Relaxed structures: TaNbTiSi6

In TaNbTiSi6, one Si atom in 24 (next to 1 Nb, 5 Si, 1 Ta and 3 Ti) was replaced by Ge or In. All runs used one cell of 36 atoms, in which the atoms and the lattice relaxed.

Ge substituting for Si (next to 1 Nb, 5 Si, 1 Ta and 3 Ti) in TaNbTiSi6 (P2), 1 in 24, relaxed in PBE:
36
Lattice="-2.3906 -6.6076 -4.1595 -2.392 6.608 -4.1595 9.5642 -0.001 0.0007" pbc="T T T"
Ti -2.402 -0.009 -8.312
Ti 2.401 -0.003 -8.311
Si 0.001 0.003 -6.98
Si 4.785 0.003 -7.02
Ta -1.196 -2.204 -6.239
Ta 3.585 -2.197 -6.241
Nb -3.587 2.207 -6.239
Nb 1.197 2.205 -6.242
Si -2.395 0.002 -5.463
Si 2.39 0.004 -5.462
Si -1.218 -4.425 -4.825
Si 3.583 -4.388 -4.809
Si 1.225 -2.185 -4.822
Si 6.006 -2.192 -4.823
Si -1.223 2.185 -4.825
Si 3.564 2.184 -4.821
Si 1.204 4.388 -4.81
Si 6.005 4.417 -4.825
Ti -0.002 -0.006 -4.16
Ti 4.783 -0.006 -4.174
Si 1.22 -4.423 -3.494
Si 6.007 -4.427 -3.496
Si -1.219 -2.194 -3.497
Si 3.56 -2.182 -3.489
Si 1.212 2.184 -3.493
Si 6 2.186 -3.494
Si -1.23 4.417 -3.492
Si 3.557 4.425 -3.498
Si 2.376 0.011 -2.873
Si 7.192 -0.006 -2.874
Ta 1.197 -2.202 -2.078
Ta 5.989 -2.221 -2.085
Nb -1.196 2.205 -2.08
Nb 3.574 2.228 -2.084
Si -0.003 0.001 -1.298
Ge 4.779 0.006 -1.322

In substituting for Si (next to 1 Nb, 5 Si, 1 Ta and 3 Ti) in TaNbTiSi6 (P2), 1 in 24, relaxed in PBE:
36
Lattice="-2.3897 -6.6441 -4.1748 -2.4082 6.6521 -4.1769 9.5985 -0.0134 -0.0016" pbc="T T T"
Ti -2.45 -0.011 -8.321
Ti 2.453 -0.001 -8.328
Si 4.807 -0.006 -7.064
Si -0.002 0.006 -6.965
Ta -1.185 -2.222 -6.253
Ta 3.599 -2.2 -6.266
Nb 1.196 2.221 -6.262
Nb 5.992 2.204 -6.26
Si -2.397 -0.001 -5.489
Si 2.391 0.008 -5.483
Si -1.222 -4.453 -4.84
Si 3.623 -4.365 -4.804
Si 1.241 -2.178 -4.823
Si 6.043 -2.224 -4.844
Si -1.239 2.199 -4.84
Si 3.565 2.186 -4.828
Si 1.178 4.379 -4.809
Si 6.033 4.429 -4.842
Ti 4.804 -0.016 -4.276
Ti -0.005 -0.002 -4.18
Si 1.239 -4.461 -3.521
Si 6.04 -4.48 -3.519
Si -1.208 -2.214 -3.511
Si 3.598 -2.182 -3.482
Si 1.206 2.198 -3.509
Si 5.999 2.184 -3.492
Si -1.246 4.432 -3.504
Si 3.56 4.488 -3.534
Si 2.385 0.03 -2.882
Si 7.215 -0.039 -2.894
Ta 6.059 -2.323 -2.11
Ta 1.215 -2.221 -2.081
Nb 8.392 2.2 -2.093
Nb 3.538 2.331 -2.103
In 4.796 0.01 -1.387
Si -0.002 -0.007 -1.314
